Relaxed structures: Nb3MoCN2

In Nb3MoCN2, every Mo atom was replaced by Ti, V or Ru. Each began in the structure of Nb3MoCN2, and the atoms and the lattice relaxed within its symmetry.

Nb3MoCN2 (Immm), relaxed in vdW-DF2 (VASP):
{"group": "Immm", "cell": {"a": 4.483, "b": 4.499, "c": 8.762}, "sites": [["C", "2a", 0, 0, 0], ["Mo", "2b", 0, 0.5, 0.5], ["N", "4j", 0, 0.5, 0.2501], ["Nb", "2d", 0, 0.5, 0], ["Nb", "4i", 0, 0, 0.2505]]}

Nb3MoCN2 (Immm), relaxed in r2SCAN+rVV10 (our DFT code):
{"group": "Immm", "cell": {"a": 4.374, "b": 4.392, "c": 8.539}, "sites": [["C", "2a", 0, 0, 0], ["Mo", "2b", 0, 0.5, 0.5], ["N", "4j", 0, 0.5, 0.2506], ["Nb", "2d", 0, 0.5, 0], ["Nb", "4i", 0, 0, 0.2518]]}

Nb3MoCN2 (Immm), relaxed in HSE06 (our DFT code):
{"group": "Immm", "cell": {"a": 4.355, "b": 4.37, "c": 8.497}, "sites": [["C", "2a", 0, 0, 0], ["Mo", "2b", 0, 0.5, 0.5], ["N", "4j", 0, 0.5, 0.2503], ["Nb", "2d", 0, 0.5, 0], ["Nb", "4i", 0, 0, 0.2512]]}

Nb3MoCN2 (Immm), relaxed in HSE03 (our DFT code):
{"group": "Immm", "cell": {"a": 4.358, "b": 4.373, "c": 8.506}, "sites": [["C", "2a", 0, 0, 0], ["Mo", "2b", 0, 0.5, 0.5], ["N", "4j", 0, 0.5, 0.2504], ["Nb", "2d", 0, 0.5, 0], ["Nb", "4i", 0, 0, 0.2507]]}

Nb3TiCN2 (Immm), relaxed in PBEsol (our DFT code):
{"group": "Immm", "cell": {"a": 4.333, "b": 4.374, "c": 8.634}, "sites": [["C", "2a", 0, 0, 0], ["N", "4j", 0, 0.5, 0.2545], ["Nb", "2d", 0, 0.5, 0], ["Nb", "4i", 0, 0, 0.2392], ["Ti", "2b", 0, 0.5, 0.5]]}

Nb3TiCN2 (Immm), relaxed in r2SCAN+rVV10 (our DFT code):
{"group": "Immm", "cell": {"a": 4.359, "b": 4.401, "c": 8.654}, "sites": [["C", "2a", 0, 0, 0], ["N", "4j", 0, 0.5, 0.2552], ["Nb", "2d", 0, 0.5, 0], ["Nb", "4i", 0, 0, 0.2398], ["Ti", "2b", 0, 0.5, 0.5]]}

Nb3TiCN2 (Immm), relaxed in HSE06 (our DFT code):
{"group": "Immm", "cell": {"a": 4.334, "b": 4.385, "c": 8.631}, "sites": [["C", "2a", 0, 0, 0], ["N", "4j", 0, 0.5, 0.2551], ["Nb", "2d", 0, 0.5, 0], ["Nb", "4i", 0, 0, 0.2381], ["Ti", "2b", 0, 0.5, 0.5]]}

Nb3TiCN2 (Immm), relaxed in HSE03 (our DFT code):
{"group": "Immm", "cell": {"a": 4.337, "b": 4.388, "c": 8.636}, "sites": [["C", "2a", 0, 0, 0], ["N", "4j", 0, 0.5, 0.255], ["Nb", "2d", 0, 0.5, 0], ["Nb", "4i", 0, 0, 0.2382], ["Ti", "2b", 0, 0.5, 0.5]]}

Nb3VCN2 (Immm), relaxed in PBEsol (our DFT code):
{"group": "Immm", "cell": {"a": 4.305, "b": 4.366, "c": 8.432}, "sites": [["C", "2a", 0, 0, 0], ["N", "4j", 0, 0.5, 0.2574], ["Nb", "2d", 0, 0.5, 0], ["Nb", "4i", 0, 0, 0.2457], ["V", "2b", 0, 0.5, 0.5]]}

Nb3VCN2 (Immm), relaxed in vdW-DF2 (VASP):
{"group": "Immm", "cell": {"a": 4.437, "b": 4.495, "c": 8.666}, "sites": [["C", "2a", 0, 0, 0], ["N", "4j", 0, 0.5, 0.2573], ["Nb", "2d", 0, 0.5, 0], ["Nb", "4i", 0, 0, 0.245], ["V", "2b", 0, 0.5, 0.5]]}

Nb3VCN2 (Immm), relaxed in r2SCAN+rVV10 (our DFT code):
{"group": "Immm", "cell": {"a": 4.331, "b": 4.391, "c": 8.447}, "sites": [["C", "2a", 0, 0, 0], ["N", "4j", 0, 0.5, 0.258], ["Nb", "2d", 0, 0.5, 0], ["Nb", "4i", 0, 0, 0.2469], ["V", "2b", 0, 0.5, 0.5]]}

Nb3VCN2 (Immm), relaxed in HSE06 (our DFT code):
{"group": "Immm", "cell": {"a": 4.307, "b": 4.37, "c": 8.418}, "sites": [["C", "2a", 0, 0, 0], ["N", "4j", 0, 0.5, 0.2584], ["Nb", "2d", 0, 0.5, 0], ["Nb", "4i", 0, 0, 0.2455], ["V", "2b", 0, 0.5, 0.5]]}

Nb3VCN2 (Immm), relaxed in HSE03 (our DFT code):
{"group": "Immm", "cell": {"a": 4.309, "b": 4.373, "c": 8.425}, "sites": [["C", "2a", 0, 0, 0], ["N", "4j", 0, 0.5, 0.2583], ["Nb", "2d", 0, 0.5, 0], ["Nb", "4i", 0, 0, 0.2454], ["V", "2b", 0, 0.5, 0.5]]}

Nb3RuCN2 (Immm), relaxed in PBEsol (our DFT code):
{"group": "Immm", "cell": {"a": 4.333, "b": 4.34, "c": 8.538}, "sites": [["C", "2a", 0, 0, 0], ["N", "4j", 0, 0.5, 0.2489], ["Nb", "2b", 0, 0.5, 0.5], ["Nb", "4i", 0, 0, 0.244], ["Ru", "2d", 0, 0.5, 0]]}

Nb3RuCN2 (Immm), relaxed in r2SCAN+rVV10 (our DFT code):
{"group": "Immm", "cell": {"a": 4.35, "b": 4.364, "c": 8.587}, "sites": [["C", "2a", 0, 0, 0], ["N", "4j", 0, 0.5, 0.2494], ["Nb", "2b", 0, 0.5, 0.5], ["Nb", "4i", 0, 0, 0.2439], ["Ru", "2d", 0, 0.5, 0]]}

Nb3RuCN2 (Immm), relaxed in HSE06 (our DFT code):
{"group": "Immm", "cell": {"a": 4.326, "b": 4.336, "c": 8.614}, "sites": [["C", "2a", 0, 0, 0], ["N", "4j", 0, 0.5, 0.2504], ["Nb", "2b", 0, 0.5, 0.5], ["Nb", "4i", 0, 0, 0.2386], ["Ru", "2d", 0, 0.5, 0]]}

Nb3RuCN2 (Immm), relaxed in HSE03 (our DFT code):
{"group": "Immm", "cell": {"a": 4.329, "b": 4.339, "c": 8.61}, "sites": [["C", "2a", 0, 0, 0], ["N", "4j", 0, 0.5, 0.2502], ["Nb", "2b", 0, 0.5, 0.5], ["Nb", "4i", 0, 0, 0.2393], ["Ru", "2d", 0, 0.5, 0]]}
